Tetragonal Hf4Fe3Co from first principles

This crystal was derived from Ti4Fe3Ir (P4/mmm) by replacing Ti by Hf, then replacing Ir by Co.

Method
Structure relaxed by PBEsol in our DFT code. Also run on that structure: TASK (VASP). Relaxed separately: the hybrid HSE12s (our DFT code) and the machine-learned potential MACE-MPA-0.

Computing times, on virtual CPUs of a shared AMD EPYC server
Method | k-points | One run
PBEsol (our DFT code) | 12×12×3 | 1.8 min on 1 CPU
TASK (VASP) | 12×12×3 | not given
HSE06 (our DFT code) | 10×10×3 | 66 s on 16 CPUs
HSE12s (our DFT code) | 10×10×3 | 56 s on 16 CPUs
MACE-MPA-0 | n/a | under 1 s on 1 CPU
PBEsol+DMFT (w2dynamics) | 12×12×4 | not given
One run is the wall time to compute the 8-atom cell from scratch, at fixed geometry with those k-points, plus any analysis of its bands, orbitals and charges, which differs between methods. DMFT's k-points and times are for primitive cells, which can have fewer atoms, and one run covers its bands and all the iterations of its loop.

HSE12s tends to make a metal's bands too wide and its moments too large, so a GGA is often nearer to measurement. HSE12s is a refit of the screened hybrid HSE06, with more exact exchange of half the range. TASK is a meta-GGA for band gaps, whose exchange depends strongly on the kinetic energy density, with LDA correlation. The density of states is a broadened average over interpolated bands, and can be 20% or more from the value at the Fermi level itself. The spins were started parallel, and another order may lie lower.

Properties
Property | Method and value
Formation energy (eV/atom) | PBEsol gives −0.354, MACE-MPA-0 gives −0.343
Spin moment per atom (μB) | PBEsol gives 0.09, HSE12s gives 0.80, TASK gives 0.44
Volume per atom (Å³) | PBEsol gives 14.92, MACE-MPA-0 gives 15.40
Bulk modulus (GPa) | PBEsol gives 181, MACE-MPA-0 gives 144
Density of states at E_F (states/eV per atom) | PBEsol gives 0.66, HSE12s gives 0.39, TASK gives 0.66
Shear modulus (GPa) | PBEsol gives 71, MACE-MPA-0 gives 79
Debye temperature from elasticity (K) | PBEsol gives 315, MACE-MPA-0 gives 332

It has no band gap in PBEsol. It has none in HSE12s either. r2SCAN in our DFT code has no result, as its electronic state failed the program's own checks. Dynamical mean-field theory (PBEsol+DMFT in w2dynamics; U = 7.3 eV and J = 0.88 eV on Co d; U = 6.6 eV and J = 0.82 eV on Fe d) describes the paramagnet at 600 K. Such results depend on U and J. The paramagnet is a Fermi liquid. It has a mass enhancement of 1.5 and no large unscreened d moment.

Stability
At 0 K, PBEsol finds no imaginary vibration at the zone centre.

Structure
The crystal is tetragonal, P4/mmm (No. 123), with a = 3.103 Å, c = 12.403 Å. Its sites are Hf 2g (0, 0, 0.1251), 2g (0, 0, 0.3745); Fe 1c (1/2, 1/2, 0), 2h (1/2, 1/2, 0.2513); Co 1d (1/2, 1/2, 1/2).